Relaxed structures: InB6N4P3

In InB6N4P3, every P atom was replaced by As or Sb. Each began in the structure of InB6N4P3, and the atoms and the lattice relaxed within its symmetry.

InB6N4P3 (Imm2), relaxed in PBEsol (VASP):
{"group": "Imm2", "cell": {"a": 2.946, "b": 2.95, "c": 30.278}, "sites": [["B", "2a", 0, 0, 0.0001], ["B", "2a", 0, 0, 0.1335], ["B", "2a", 0, 0, 0.4449], ["B", "2a", 0, 0, 0.5552], ["B", "2a", 0, 0, 0.7121], ["B", "2a", 0, 0, 0.8655], ["In", "2a", 0, 0, 0.2888], ["N", "2b", 0, 0.5, 0.0272], ["N", "2b", 0, 0.5, 0.3394], ["N", "2b", 0, 0.5, 0.4731], ["N", "2b", 0, 0.5, 0.738], ["P", "2b", 0, 0.5, 0.1721], ["P", "2b", 0, 0.5, 0.5949], ["P", "2b", 0, 0.5, 0.9053]]}

InB6N4As3 (Imm2), relaxed in PBEsol (VASP):
{"group": "Imm2", "cell": {"a": 3.017, "b": 3.034, "c": 31.11}, "sites": [["As", "2a", 0, 0, 0.1741], ["As", "2a", 0, 0, 0.5932], ["As", "2a", 0, 0, 0.9048], ["B", "2b", 0, 0.5, 0.1339], ["B", "2b", 0, 0.5, 0.4463], ["B", "2b", 0, 0.5, 0.5516], ["B", "2b", 0, 0.5, 0.7167], ["B", "2b", 0, 0.5, 0.8632], ["B", "2b", 0, 0.5, 0.9989], ["In", "2b", 0, 0.5, 0.29], ["N", "2a", 0, 0, 0.0249], ["N", "2a", 0, 0, 0.3382], ["N", "2a", 0, 0, 0.4734], ["N", "2a", 0, 0, 0.7409]]}

InB6N4Sb3 (Imm2), unstable to distortion according to a learned potential, relaxed in PBEsol (VASP):
{"group": "Imm2", "cell": {"a": 3.151, "b": 3.166, "c": 33.029}, "sites": [["B", "2b", 0, 0.5, 0.0027], ["B", "2b", 0, 0.5, 0.1427], ["B", "2b", 0, 0.5, 0.275], ["B", "2b", 0, 0.5, 0.4554], ["B", "2b", 0, 0.5, 0.5501], ["B", "2b", 0, 0.5, 0.8659], ["In", "2b", 0, 0.5, 0.7089], ["N", "2a", 0, 0, 0.0255], ["N", "2a", 0, 0, 0.1642], ["N", "2a", 0, 0, 0.479], ["N", "2a", 0, 0, 0.7539], ["Sb", "2a", 0, 0, 0.3222], ["Sb", "2a", 0, 0, 0.5954], ["Sb", "2a", 0, 0, 0.9092]]}

InB6N4As3 (Imm2), held on the lattice of InB6N4P3, relaxed in r2SCAN (VASP):
{"group": "Imm2", "cell": {"a": 2.965, "b": 2.965, "c": 30.268}, "sites": [["As", "2a", 0, 0, 0.3258], ["As", "2a", 0, 0, 0.5952], ["As", "2a", 0, 0, 0.9066], ["B", "2b", 0, 0.5, 0.001], ["B", "2b", 0, 0.5, 0.1368], ["B", "2b", 0, 0.5, 0.2837], ["B", "2b", 0, 0.5, 0.4483], ["B", "2b", 0, 0.5, 0.5536], ["B", "2b", 0, 0.5, 0.8662], ["In", "2b", 0, 0.5, 0.7102], ["N", "2a", 0, 0, 0.0266], ["N", "2a", 0, 0, 0.1619], ["N", "2a", 0, 0, 0.475], ["N", "2a", 0, 0, 0.7591]]}

InB6N4As3 (Imm2), held on the lattice of InB6N4P3, relaxed in PBEsol (VASP):
{"group": "Imm2", "cell": {"a": 2.946, "b": 2.95, "c": 30.278}, "sites": [["As", "2b", 0, 0.5, 0.1741], ["As", "2b", 0, 0.5, 0.5929], ["As", "2b", 0, 0.5, 0.9051], ["B", "2a", 0, 0, 0.1336], ["B", "2a", 0, 0, 0.4471], ["B", "2a", 0, 0, 0.5508], ["B", "2a", 0, 0, 0.7171], ["B", "2a", 0, 0, 0.8629], ["B", "2a", 0, 0, 0.9989], ["In", "2a", 0, 0, 0.29], ["N", "2b", 0, 0.5, 0.0247], ["N", "2b", 0, 0.5, 0.3387], ["N", "2b", 0, 0.5, 0.4736], ["N", "2b", 0, 0.5, 0.7406]]}
